Computed properties of Mg3Sn2Te5 (C2/m)

Mg3Sn2Te5 was built from Pb3Sn2Te5 (C2/m; itself made from PbTe by substitution) by replacing Pb by Mg.

Method
r2SCAN: meta-GGA DFT (our DFT code), gave the structure
G0W0@r2SCAN: many-body GW (VASP), at the r2SCAN geometry
PBEsol: plane-wave DFT (our DFT code), relaxed for itself

Computing times, on virtual CPUs of a shared AMD EPYC server
Method | k-points | One run
r2SCAN (our DFT code) | 6×6×5 | 2.4 min on 1 CPU
PBEsol (our DFT code) | 6×6×5 | 72 s on 1 CPU
r2SCAN+SOC (our DFT code) | 6×6×5 | 86 s on 4 CPUs
TASK (VASP) | 6×6×5 | not given
M11 (VASP) | 3×3×3 | not given
HSE06 (VASP) | 3×3×3 | not given
G0W0@r2SCAN (VASP) | 3×3×2 | not given
One run is the wall time to compute the 10-atom cell from scratch, at fixed geometry with those k-points, plus any analysis of its bands, orbitals and charges, which differs between methods.

The G0W0@r2SCAN k-mesh misses a band edge, which was reached by a step of 0.32 eV along the r2SCAN bands. Spin-orbit coupling is left out of the properties listed below, though the crystal holds Te.

Structure
The crystal is monoclinic (C2/m). Its primitive cell in POSCAR format:
Mg3Sn2Te5
1.0
6.8559 -3.0986 0.0075
6.8559 3.0986 0.0075
-6.8484 0 6.812
Sn Te Mg
2 5 3
Direct
0.3032 0.3032 0.7033
0.6968 0.6968 0.2967
0.8061 0.8061 0.7143
0.1939 0.1939 0.2857
0.6083 0.6083 0.892
0 0 0.5
0.3917 0.3917 0.108
0.5 0.5 0.5
0.9042 0.9042 0.1085
0.0958 0.0958 0.8915

Properties
Property | Method and value
Band gap (eV) | r2SCAN gives 0.35, G0W0@r2SCAN gives 0.59, PBEsol gives 0.06
Formation energy (eV/atom) | r2SCAN gives −0.669, PBEsol gives −0.593
Volume per atom (Å³) | r2SCAN gives 28.97, PBEsol gives 28.11
Harmonic-mean electron mass (m_e) | r2SCAN gives 0.252

In r2SCAN the gap is indirect; the valence edge is mainly Te p and Sn s; the conduction edge is mainly Mg s and Sn p. M11 typically makes a semiconductor's gap 4.2 eV too wide. The hybrid M11 in the program VASP disagrees on the band gap, giving 4.50 eV. TASK in the program VASP disagrees on the band gap, giving 1.13 eV.

Stability
At 0 K, r2SCAN finds no imaginary vibration at the zone centre.